Computed properties of AgSbSn (I4mm)

AgSbSn was derived from AgInSn (I4mm) by replacing In by Sb.

Method
Structure relaxed by r2SCAN in our DFT code. Relaxed separately: the hybrid HSE06 (our DFT code).

Computing times, on virtual CPUs of a shared AMD EPYC server
Method | k-points | One run
r2SCAN (our DFT code) | 11×11×11 | 53 s on 1 CPU
r2SCAN (VASP) | 11×11×11 | not given
r2SCAN+SOC (our DFT code) | 11×11×11 | 94 s on 1 CPU
HSE06 (our DFT code) | 9×9×9 | 62 s on 4 CPUs
One run is the wall time to compute the 3-atom cell from scratch, at fixed geometry with those k-points, plus any analysis of its bands, orbitals and charges, which differs between methods.

A machine-learned potential finds that this structure, once disturbed, distorts and gains at least 21 meV per atom. The plasma energy is the unscreened one, from the bands' slopes on the Fermi surface, which was sampled on a fine grid of its own, and not on the k-mesh. It is not the plasmon's energy, which is shifted by transitions between bands. Among metals that have been measured, Drude fits to optical data mostly come within 10% of such values for simple and noble metals. They are up to about 40% lower for transition metals and their compounds, and lower still for strongly correlated ones. The mean over directions is a root mean square. The product ρλ of resistivity and mean free path follows from the Fermi surface alone, which was sampled on a fine grid of its own, and not on the k-mesh. It assumes one mean free path λ for all electrons, and gives neither ρ nor λ by itself. The smaller it is, the less resistivity a thin film's or wire's surfaces add. As a guide to real films it is rough: among metals that have been measured, fits to resistivity against thickness match it for some, and are larger for most, at times tenfold. The mean over directions is a harmonic one, and can be far from the value in any one direction: here the values in the basal plane and along c differ by a factor of up to 1.7. HSE06 tends to make a metal's bands too wide and its moments too large, so a GGA is often nearer to measurement.

Structure
The crystal is tetragonal (I4mm). Its primitive cell in extended XYZ format, in Å:
3
Lattice="0 -3.2699 0 -3.2699 0 0 1.6349 -1.6349 -6.7805" pbc="T T T"
Ag -1.635 -1.635 -6.765
Sb -1.635 -1.635 -1.983
Sn 0 -3.27 -4.776

Properties
Property | r2SCAN | HSE06
Formation energy (eV/atom) | 0.217 | 0.138
Volume per atom (Å³) | 24.17 | 24.05
Drude plasma energy (mean over directions), in eV | 7.57 | n/a
Resistivity times mean free path, ρλ (mean over directions), in 10⁻¹⁶ Ω m² | 10.21 | n/a

It has no band gap in r2SCAN, and the states at the Fermi level are mainly Sb p and Sn p. It has none in HSE06 either.

Stability
At 0 K, PBEsol in our DFT code finds no imaginary vibration at the zone centre, though HSE06 finds a vibration that is very soft or unstable. In r2SCAN it is unstable against its elements.